Relaxed structures: Sn3Sb2

Biaxial strain was applied to Sn3Sb2 in the (001) plane. Positive strain is tensile. The atoms and the rest of the lattice relaxed, so that the only stress is the imposed one.

Sn3Sb2 (Pn-3m), -1% biaxial strain in the (001) plane, relaxed in PBEsol (VASP):
{"group": "P4_2/nnm", "origin": 2, "cell": {"a": 6.987, "c": 7.181}, "sites": [["Sb", "4e", 0, 0, 0.5], ["Sn", "2a", 0.25, 0.75, 0.25], ["Sn", "4c", 0.25, 0.25, 0.25]]}

Sn3Sb2 (Pn-3m), +1% biaxial strain in the (001) plane, relaxed in PBEsol (VASP):
{"group": "P4_2/nnm", "origin": 2, "cell": {"a": 7.128, "c": 6.934}, "sites": [["Sb", "4e", 0, 0, 0.5], ["Sn", "2a", 0.25, 0.75, 0.25], ["Sn", "4c", 0.25, 0.25, 0.25]]}

Sn3Sb2 (Pn-3m), +2% biaxial strain in the (001) plane, relaxed in PBEsol (VASP):
{"group": "P4_2/nnm", "origin": 2, "cell": {"a": 7.199, "c": 6.791}, "sites": [["Sb", "4e", 0, 0, 0.5], ["Sn", "2a", 0.25, 0.75, 0.25], ["Sn", "4c", 0.25, 0.25, 0.25]]}

Sn3Sb2 (Pn-3m), +2% biaxial strain in the (001) plane, other dimensions held, relaxed in PBEsol (VASP):
{"group": "P4_2/nnm", "origin": 2, "cell": {"a": 7.199, "c": 7.057}, "sites": [["Sb", "4e", 0, 0, 0.5], ["Sn", "2a", 0.25, 0.75, 0.25], ["Sn", "4c", 0.25, 0.25, 0.25]]}
